ZrMo3S7Te (P3m1)

The starting structure is that of MoS2 (P6_3/mmc), with 1/8 of the S replaced by Te and 1/4 of the Mo replaced by Zr in one ordered arrangement.

VASP relaxed the cell in r2SCAN+D3(BJ), with PBE PAW potentials (S, Zr_sv, Mo_sv, Te), a 450 eV cutoff, Gaussian smearing of 0.1 eV.

Computing times, on virtual CPUs of a shared Intel Xeon server
Method | k-points | One run
r2SCAN+D3(BJ) (VASP) | 11×11×1 | not given
r2SCAN+D3(BJ) (GPAW) | 11×11×1 | 3.3 min on 8 CPUs
r2SCAN+rVV10 (VASP) | 11×11×1 | not given
One run is the wall time to compute the 12-atom cell from scratch, at fixed geometry with those k-points, plus any analysis of its bands, orbitals and charges, which differs between methods.

The formation energy's elemental references include the S8 molecule. The density of states is a broadened average over interpolated bands, and can be 20% or more from the value at the Fermi level itself.

The crystal is trigonal (P3m1). Its primitive cell in fractional coordinates:
a, b, c = 3.308, 3.308, 25.002 Å; α, β, γ = 90°, 90°, 120°
S 0.6667 0.3333 0.3061
S 0.3333 0.6667 0.1853
S 0.6667 0.3333 0.4368
S 0.3333 0.6667 0.0643
S 0.6667 0.3333 0.8221
S 0.6667 0.3333 0.943
S 0.3333 0.6667 0.5565
Zr 0.3333 0.6667 0.3716
Mo 0.6667 0.3333 0.1248
Mo 0.6667 0.3333 0.6153
Mo 0.3333 0.6667 0.8825
Te 0.3333 0.6667 0.6918

Method | Formation energy (eV/atom) | Volume per atom (Å³) | Density of states within 0.4 eV of E_F (states/eV per atom)
r2SCAN+D3(BJ) | −1.025 | 19.75 | 0.17

It has no band gap in r2SCAN+D3(BJ), and the states at the Fermi level are mainly Zr d, Mo d and S p.